Relaxed structures: CsCNS

The outermost plane of S on both faces of a (100) film of CsCNS was replaced by O, Se or Te. The film has 16 atoms in its cell. They relaxed, at the in-plane lattice that an earlier step gave it.

A (100) film of CsCNS, about 8 Å thick, relaxed in PBE (VASP):
16
Lattice="6.5735 0 0 0 8.5027 0 0 0 20.6809" pbc="T T F"
S 1.643 5.405 6.572
Cs 1.643 0.477 7.723
C 1.643 4.31 7.783
N 4.93 8.454 8.13
N 1.643 3.508 8.667
Cs 4.93 5.289 8.797
C 4.93 0.743 9.021
S 4.93 1.837 10.239
S 1.643 6.666 10.442
C 1.643 7.76 11.66
Cs 1.643 3.214 11.884
N 4.93 4.995 12.014
N 1.643 0.049 12.551
C 4.93 4.193 12.898
Cs 4.93 8.026 12.958
S 4.93 3.098 14.109

A (100) film of CsCNS, about 8 Å thick, with O for the outermost S, relaxed in PBE (VASP):
16
Lattice="6.5735 0 0 0 8.5027 0 0 0 20.5277" pbc="T T F"
O 1.643 5.742 7.266
Cs 1.643 0.454 7.578
C 1.643 4.649 7.826
N 4.93 8.39 7.866
N 1.643 3.59 8.396
C 4.93 0.645 8.786
Cs 4.93 5.302 8.953
S 4.93 1.675 10.058
S 1.643 6.828 10.469
Cs 1.643 3.201 11.575
C 1.643 7.858 11.741
N 4.93 4.913 12.132
N 1.643 0.113 12.661
C 4.93 3.854 12.702
Cs 4.93 8.049 12.949
O 4.93 2.76 13.262

A (100) film of CsCNS, about 8 Å thick, with Se for the outermost S, relaxed in PBE (VASP):
16
Lattice="6.5735 0 0 0 8.5027 0 0 0 20.5277" pbc="T T F"
Se 1.643 5.327 6.263
Cs 1.643 0.46 7.633
C 1.643 4.232 7.689
N 4.93 8.467 8.094
N 1.643 3.499 8.626
Cs 4.93 5.293 8.672
C 4.93 0.763 8.979
S 4.93 1.869 10.185
S 1.643 6.634 10.343
C 1.643 7.74 11.549
Cs 1.643 3.209 11.856
N 4.93 5.004 11.901
N 1.643 0.036 12.434
C 4.93 4.271 12.839
Cs 4.93 8.043 12.895
Se 4.93 3.176 14.264

A (100) film of CsCNS, about 8 Å thick, with Te for the outermost S, relaxed in PBE (VASP):
16
Lattice="6.5735 0 0 0 8.5027 0 0 0 20.5277" pbc="T T F"
Te 1.643 5.192 5.929
Cs 1.643 0.444 7.577
C 1.643 4.127 7.647
N 4.93 8.49 8.159
N 1.643 3.487 8.646
Cs 4.93 5.304 8.653
C 4.93 0.791 9.039
S 4.93 1.907 10.237
S 1.643 6.596 10.291
C 1.643 7.712 11.489
Cs 1.643 3.199 11.875
N 4.93 5.015 11.882
N 1.643 0.013 12.369
C 4.93 4.376 12.881
Cs 4.93 8.059 12.951
Te 4.93 3.31 14.599
